Crystal record: YFe4As2 (P42/mnm)

The starting structure is that of YNi4As2 (P42/mnm), with Ni replaced by Fe.

VASP relaxed the atoms and the lattice in PBE, with PBE PAW potentials (Fe_pv, As, Y_sv), a 520 eV cutoff, Gaussian smearing of 0.1 eV and 4×4×7 k-points along the computed cell's own vectors. The spins are collinear and spin–orbit coupling is left out, so no moment has an orbital part. An atom's moment is the part within a sphere round it, so the atoms' moments needn't add up to the cell's. In a test, such moments on V to Ni lay typically 0.2 to 0.4 μB from measured ordered moments. In a test, a search of spin orders like the one below ended with antiparallel spins for three in four known antiferromagnets, and with parallel ones for seven in eight ferromagnets.

Computing times, on virtual CPUs of a shared server
Method | k-points | Work | Runs | Total CPU time
PBE (VASP) | 4×4×7 | 1 cell of 14 atoms, relaxed | 9 | 7.3 h
A total includes any relaxation, mostly from another method's geometry, and further runs for band edges, spin states, other properties or references, whose cells and meshes can differ.

The PBE formation energy is against the pure elements, each relaxed by the same method, and has no fitted corrections. In a test on known compounds, such values lay typically 0.05 eV per atom from measured enthalpies, and over 0.18 in one case of ten. It doesn't show whether the crystal is stable against other compounds.

Property | Method and value
Net spin moment of the 14-atom cell | PBE gives 14.48 μB
Formation energy | PBE gives −0.435 eV/atom
Volume | PBE gives 14.41 Å³ per atom

In PBE the state given has parallel spins, and no gap or one of under 0.1 eV. Its spins started with sizes of 3 μB on Fe. The crystal was first relaxed from a start with parallel spins, and two other patterns of signs were then tried at that geometry. The first state is the one given. The nearest other had antiparallel spins that cancel, and lay 53 meV per atom of Fe above it. An order that wasn't tried may lie lower. The relaxation kept the symmetry of the atoms and their starting spins. Any distortions of under 0.02 Å were then averaged out.

The crystal is tetragonal, P42/mnm (No. 136), with a = 7.255 Å, c = 3.834 Å. These and the sites are of the conventional cell, and the computed one has 14 atoms.

Element | Site | Position | Spin moment in PBE (μB)
Fe | 8i | 0.0887, 0.3528, 0 | 1.91
As | 4g | 0.2151, 0.7849, 0 | −0.04
Y | 2b | 0, 0, 1/2 | −0.15